Relaxed structures: InAs

In InAs, every As atom was replaced by P or Sb. Each began in the structure of InAs, and the atoms and the lattice relaxed within its symmetry.

InAs (P63/mmc), relaxed in LDA (GPAW):
{"group": "P6_3/mmc", "cell": {"a": 3.908, "c": 6.711}, "sites": [["As", "2c", "1/3", "2/3", 0.25], ["In", "2a", 0, 0, 0]]}

InAs (P63/mmc), relaxed in SCAN+rVV10 (VASP):
{"group": "P6_3/mmc", "cell": {"a": 3.967, "c": 6.737}, "sites": [["As", "2c", "1/3", "2/3", 0.25], ["In", "2a", 0, 0, 0]]}

InP (P63/mmc), relaxed in LDA (GPAW):
{"group": "P6_3/mmc", "cell": {"a": 3.783, "c": 6.488}, "sites": [["In", "2a", 0, 0, 0], ["P", "2c", "1/3", "2/3", 0.25]]}

InP (P63/mmc), relaxed in SCAN+rVV10 (VASP):
{"group": "P6_3/mmc", "cell": {"a": 3.831, "c": 6.526}, "sites": [["In", "2a", 0, 0, 0], ["P", "2c", "1/3", "2/3", 0.25]]}

InSb (P63/mmc), relaxed in r2SCAN (VASP):
{"group": "P6_3/mmc", "cell": {"a": 4.266, "c": 7.263}, "sites": [["In", "2a", 0, 0, 0], ["Sb", "2c", "1/3", "2/3", 0.25]]}

InSb (P63/mmc), relaxed in LDA (GPAW):
{"group": "P6_3/mmc", "cell": {"a": 4.127, "c": 7.253}, "sites": [["In", "2a", 0, 0, 0], ["Sb", "2c", "1/3", "2/3", 0.25]]}

InSb (P63/mmc), relaxed in SCAN+rVV10 (VASP):
{"group": "P6_3/mmc", "cell": {"a": 4.213, "c": 7.233}, "sites": [["In", "2a", 0, 0, 0], ["Sb", "2c", "1/3", "2/3", 0.25]]}

InSb (P63/mmc), held on the lattice of InAs, relaxed in r2SCAN (VASP):
{"group": "P6_3/mmc", "cell": {"a": 3.991, "c": 6.76}, "sites": [["In", "2a", 0, 0, 0], ["Sb", "2c", "1/3", "2/3", 0.25]]}

InSb (P63/mmc), held on the lattice of InAs, relaxed in PBEsol (VASP):
{"group": "P6_3/mmc", "cell": {"a": 3.957, "c": 6.766}, "sites": [["In", "2a", 0, 0, 0], ["Sb", "2c", "1/3", "2/3", 0.25]]}

InSb (P63/mmc), held on the lattice of InAs, relaxed in LDA (GPAW):
{"group": "P6_3/mmc", "cell": {"a": 3.908, "c": 6.711}, "sites": [["In", "2a", 0, 0, 0], ["Sb", "2c", "1/3", "2/3", 0.25]]}

InSb (P63/mmc), held on the lattice of InAs, relaxed in SCAN+rVV10 (VASP):
{"group": "P6_3/mmc", "cell": {"a": 3.967, "c": 6.736}, "sites": [["In", "2a", 0, 0, 0], ["Sb", "2c", "1/3", "2/3", 0.25]]}
